Relaxed structures: W4S7Se

Hydrostatic pressure was applied to W4S7Se. The atoms and the lattice relaxed at each pressure.

W4S7Se (P3m1), at 0.5 GPa, relaxed in PBE+D3(BJ) (VASP):
{"group": "P3m1", "cell": {"a": 3.164, "c": 24.27}, "sites": [["S", "1a", 0, 0, 0.3064], ["S", "1a", 0, 0, 0.811], ["S", "1a", 0, 0, 0.9403], ["S", "1c", "2/3", "1/3", 0.0588], ["S", "1c", "2/3", "1/3", 0.1882], ["S", "1c", "2/3", "1/3", 0.5631], ["S", "1c", "2/3", "1/3", 0.6924], ["Se", "1a", 0, 0, 0.4423], ["W", "1a", 0, 0, 0.1235], ["W", "1a", 0, 0, 0.6277], ["W", "1c", "2/3", "1/3", 0.3706], ["W", "1c", "2/3", "1/3", 0.8756]]}

W4S7Se (P3m1), at 1 GPa, relaxed in PBE+D3(BJ) (VASP):
{"group": "P3m1", "cell": {"a": 3.16, "c": 24.133}, "sites": [["S", "1a", 0, 0, 0.306], ["S", "1a", 0, 0, 0.8106], ["S", "1a", 0, 0, 0.9407], ["S", "1c", "2/3", "1/3", 0.0584], ["S", "1c", "2/3", "1/3", 0.1885], ["S", "1c", "2/3", "1/3", 0.5627], ["S", "1c", "2/3", "1/3", 0.6929], ["Se", "1a", 0, 0, 0.4427], ["W", "1a", 0, 0, 0.1234], ["W", "1a", 0, 0, 0.6278], ["W", "1c", "2/3", "1/3", 0.3706], ["W", "1c", "2/3", "1/3", 0.8756]]}

W4S7Se (P3m1), at 2 GPa, relaxed in PBE+D3(BJ) (VASP):
{"group": "P3m1", "cell": {"a": 3.152, "c": 23.898}, "sites": [["S", "1a", 0, 0, 0.3053], ["S", "1a", 0, 0, 0.8099], ["S", "1a", 0, 0, 0.9414], ["S", "1c", "2/3", "1/3", 0.0577], ["S", "1c", "2/3", "1/3", 0.1892], ["S", "1c", "2/3", "1/3", 0.5621], ["S", "1c", "2/3", "1/3", 0.6936], ["Se", "1a", 0, 0, 0.4434], ["W", "1a", 0, 0, 0.1234], ["W", "1a", 0, 0, 0.6278], ["W", "1c", "2/3", "1/3", 0.3706], ["W", "1c", "2/3", "1/3", 0.8757]]}
